Relaxed structures: MgCd3SeTe3

One point defect at a time was put into MgCd3SeTe3: Cd vacancy (next to 1 Se and 3 Te); Te-on-Cd antisite (next to 1 Se and 3 Te); F interstitial. The perfect cell has 32 atoms. Its lattice was held, and the atoms relaxed.

A neutral Cd vacancy (next to 1 Se and 3 Te) in MgCd3SeTe3 (P3m1), 32-atom cell, relaxed in r2SCAN (our DFT code):
{"group": "P3m1", "cell": {"a": 9.095, "c": 14.854}, "sites": [["Cd", "1b", "1/3", "2/3", 0.0042], ["Cd", "1b", "1/3", "2/3", 0.4859], ["Cd", "3d", 0.3188, 0.1594, 0.4878], ["Cd", "3d", 0.3328, 0.1664, 0.0098], ["Cd", "3d", 0.5044, 0.0088, 0.2606], ["Mg", "1a", 0, 0, 0.743], ["Mg", "3d", 0.0004, 0.5002, 0.7435], ["Se", "1a", 0, 0, 0.4277], ["Se", "3d", 0.5011, 0.0022, 0.4398], ["Te", "1a", 0, 0, 0.9338], ["Te", "1b", "1/3", "2/3", 0.1947], ["Te", "1b", "1/3", "2/3", 0.6806], ["Te", "3d", 0.3109, 0.1554, 0.1979], ["Te", "3d", 0.3335, 0.1667, 0.6818], ["Te", "3d", 0.5009, 0.0017, 0.9352]]}

A neutral Cd vacancy (next to 1 Se and 3 Te) in MgCd3SeTe3 (P3m1), 32-atom cell, relaxed in PBEsol (our DFT code):
{"group": "P3m1", "cell": {"a": 9.016, "c": 14.733}, "sites": [["Cd", "1b", "1/3", "2/3", 0.0049], ["Cd", "1b", "1/3", "2/3", 0.4845], ["Cd", "3d", 0.3177, 0.1588, 0.4864], ["Cd", "3d", 0.3318, 0.1659, 0.0121], ["Cd", "3d", 0.5053, 0.0107, 0.2592], ["Mg", "1a", 0, 0, 0.7434], ["Mg", "3d", 0.0004, 0.5002, 0.7443], ["Se", "1a", 0, 0, 0.4229], ["Se", "3d", 0.5012, 0.0024, 0.4389], ["Te", "1a", 0, 0, 0.935], ["Te", "1b", "1/3", "2/3", 0.195], ["Te", "1b", "1/3", "2/3", 0.6791], ["Te", "3d", 0.3038, 0.1519, 0.2], ["Te", "3d", 0.3335, 0.1667, 0.68], ["Te", "3d", 0.5014, 0.0027, 0.9372]]}

A neutral Te-on-Cd antisite (next to 1 Se and 3 Te) in MgCd3SeTe3 (P3m1), 32-atom cell, relaxed in r2SCAN (our DFT code):
32
Lattice="9.0948 0 0 -4.5474 7.8763 0 0 0 14.8538" pbc="T T T"
Cd 2.51 1.462 0.113
Cd 0.033 5.283 0.113
Te 2.001 1.168 2.8
Te 6.648 1.402 2.768
Te 4.527 5.076 2.768
Te 0.089 5.315 2.922
Cd 4.338 0.129 3.801
Cd 2.27 3.712 3.801
Cd -2.166 4.013 3.894
Te 3.711 7.407 4.325
Se 4.533 0.029 6.485
Se 2.28 3.931 6.485
Se -2.274 3.951 6.544
Se 4.523 7.875 6.946
Cd 0.029 5.281 7.242
Cd 2.325 1.355 7.298
Cd 6.715 1.353 7.375
Cd 4.518 5.158 7.375
Te 2.301 1.341 10.146
Te 0.028 5.28 10.093
Te 6.809 1.359 10.201
Te 4.57 5.236 10.201
Mg 0.015 0.022 11.009
Mg 4.55 0.008 11.071
Mg -2.218 3.983 11.097
Mg 2.271 3.956 11.071
Te 0.201 0.129 13.804
Te 4.637 0.002 13.856
Te -2.22 3.982 13.893
Te 2.309 4.034 13.856
Cd 6.957 1.3 14.758
Cd 4.594 5.394 14.758

A neutral Te-on-Cd antisite (next to 1 Se and 3 Te) in MgCd3SeTe3 (P3m1), 32-atom cell, relaxed in PBEsol (our DFT code):
32
Lattice="9.0161 0 0 -4.5081 7.8082 0 0 0 14.7328" pbc="T T T"
Cd 2.494 1.453 0.139
Cd 0.039 5.24 0.126
Te 1.916 1.119 2.792
Te 6.579 1.4 2.751
Te 4.491 5.017 2.751
Te 0.113 5.283 2.908
Cd 4.281 0.146 3.752
Cd 2.256 3.654 3.752
Cd -2.13 3.988 3.853
Te 3.666 7.335 4.31
Se 4.501 0.031 6.41
Se 2.266 3.902 6.41
Se -2.245 3.922 6.482
Se 8.999 0.003 6.9
Cd 2.319 1.352 7.224
Cd 0.037 5.24 7.165
Cd 6.657 1.348 7.296
Cd 4.485 5.11 7.296
Te 2.269 1.323 10.043
Te 0.028 5.235 9.988
Te 6.735 1.35 10.097
Te 4.526 5.177 10.097
Mg -0.002 0.011 10.907
Mg 4.499 0.004 10.993
Mg 2.242 3.914 10.993
Mg -2.195 3.951 11.019
Te 0.217 0.138 13.697
Te 4.603 0.008 13.77
Te -2.197 3.95 13.808
Te 2.297 4.002 13.77
Cd 6.912 1.287 14.654
Cd 4.56 5.361 14.654

A neutral Te-on-Cd antisite (next to 1 Se and 3 Te) in MgCd3SeTe3 (P3m1), 32-atom cell, relaxed in LDA (CP2K):
32
Lattice="8.9635 0 0 -4.4817 7.7626 0 0 0 14.6695" pbc="T T T"
Cd 0.034 5.208 0.122
Cd 2.463 1.435 0.166
Te 6.517 1.433 2.732
Te 4.488 4.946 2.732
Te 1.88 1.098 2.813
Te 0.139 5.268 2.888
Cd 4.256 0.152 3.749
Cd 2.249 3.629 3.749
Cd -2.081 3.987 3.856
Te 3.628 7.283 4.26
Se 4.491 0.036 6.383
Se 2.266 3.89 6.383
Se -2.212 3.911 6.462
Se 0.002 0.014 6.824
Cd 0.053 5.218 7.136
Cd 6.641 1.346 7.244
Cd 2.324 1.355 7.179
Cd 4.476 5.097 7.244
Te 2.226 1.298 9.99
Te 6.687 1.338 10.04
Te 4.491 5.141 10.04
Te 0.03 5.205 9.951
Mg 4.459 0.012 10.948
Mg 2.228 3.875 10.948
Mg 4.449 7.756 10.887
Mg -2.188 3.924 10.968
Te 4.561 0.01 13.719
Te 0.207 0.132 13.662
Te -2.187 3.925 13.745
Te 2.278 3.964 13.719
Cd 6.857 1.282 14.594
Cd 4.527 5.316 14.594

A neutral F interstitial in MgCd3SeTe3 (P3m1), 32-atom cell, relaxed in r2SCAN (our DFT code):
33
Lattice="9.0948 0 0 -4.5474 7.8763 0 0 0 14.8538" pbc="T T T"
Cd 4.52 5.207 0.012
Cd -0.027 5.354 0.047
Te 2.286 1.273 2.788
Te 6.755 1.273 2.788
Te -0.027 5.214 2.848
Te 4.52 5.219 2.84
Cd 9.068 0.007 3.761
Cd 2.242 3.885 3.85
Cd 6.798 3.885 3.85
Cd -0.027 7.815 3.903
Se 4.52 7.868 6.39
Se 2.231 3.886 6.485
Se 6.81 3.886 6.485
Se -0.027 7.77 6.531
Cd 4.52 5.23 7.067
Cd 2.249 1.257 7.191
Cd 6.791 1.257 7.191
Cd -0.027 5.156 7.47
Te 4.52 5.419 9.863
Te 2.276 1.134 10.003
Te 6.764 1.134 10.003
Te -0.027 4.87 10.26
Mg -0.027 7.59 10.891
Mg 9.068 0.034 11.009
Mg 2.843 3.583 11.18
Mg 6.198 3.583 11.18
F 4.52 2.896 11.821
Te 4.52 0.013 13.741
Te 4.52 7.855 13.828
Te -2.246 3.978 13.894
Te 2.192 3.978 13.894
Cd 2.265 1.325 14.806
Cd 6.776 1.325 14.806

A neutral F interstitial in MgCd3SeTe3 (P3m1), 32-atom cell, relaxed in PBEsol (our DFT code):
33
Lattice="9.0161 0 0 -4.5081 7.8082 0 0 0 14.7328" pbc="T T T"
Cd 4.481 5.16 0.02
Cd -0.027 5.328 0.056
Te 2.274 1.258 2.766
Te 6.688 1.258 2.766
Te -0.027 5.165 2.83
Te 4.481 5.171 2.822
Cd 8.989 0.01 3.715
Cd 2.223 3.846 3.817
Cd 6.739 3.846 3.817
Cd -0.027 7.74 3.881
Se 4.481 7.792 6.327
Se 2.209 3.842 6.432
Se 6.754 3.842 6.432
Se -0.027 7.685 6.49
Cd 4.481 5.174 6.996
Cd 2.227 1.235 7.127
Cd 6.736 1.235 7.127
Cd -0.027 5.094 7.421
Te 4.481 5.401 9.76
Te 2.273 1.123 9.912
Te 6.689 1.123 9.912
Te -0.027 4.756 10.188
Mg -0.027 7.47 10.788
Mg -0.027 0.059 10.937
Mg 2.8 3.586 11.067
Mg 6.162 3.586 11.067
F 4.481 2.901 11.741
Te 4.481 0.03 13.627
Te 4.481 7.792 13.746
Te -2.221 3.958 13.789
Te 2.167 3.958 13.789
Cd 2.247 1.329 14.688
Cd 6.715 1.329 14.688

A neutral F interstitial in MgCd3SeTe3 (P3m1), 32-atom cell, relaxed in LDA (CP2K):
33
Lattice="8.9635 0 0 -4.4817 7.7626 0 0 0 14.6695" pbc="T T T"
Cd 4.455 5.121 0.023
Cd -0.027 5.311 0.04
Te 2.262 1.255 2.761
Te 6.648 1.255 2.761
Te -0.027 5.135 2.804
Te 4.455 5.139 2.809
Cd 8.937 0.008 3.698
Cd 2.206 3.83 3.806
Cd 6.703 3.83 3.806
Cd -0.027 7.689 3.866
Se 4.455 7.742 6.295
Se 2.194 3.824 6.407
Se 6.716 3.824 6.407
Se -0.027 7.645 6.462
Cd 4.455 5.145 6.973
Cd 2.209 1.229 7.086
Cd 6.701 1.229 7.086
Cd -0.027 5.071 7.383
Te 4.455 5.354 9.731
Te 2.249 1.111 9.862
Te 6.661 1.111 9.862
Te -0.027 4.732 10.142
Mg -0.027 7.438 10.734
Mg -0.027 0.049 10.922
Mg 2.762 3.557 11.007
Mg 6.147 3.557 11.007
F 4.455 2.849 11.687
Te 4.455 0.05 13.562
Te -2.21 3.935 13.721
Te 2.156 3.935 13.721
Te 4.455 7.747 13.712
Cd 2.237 1.329 14.638
Cd 6.673 1.329 14.638
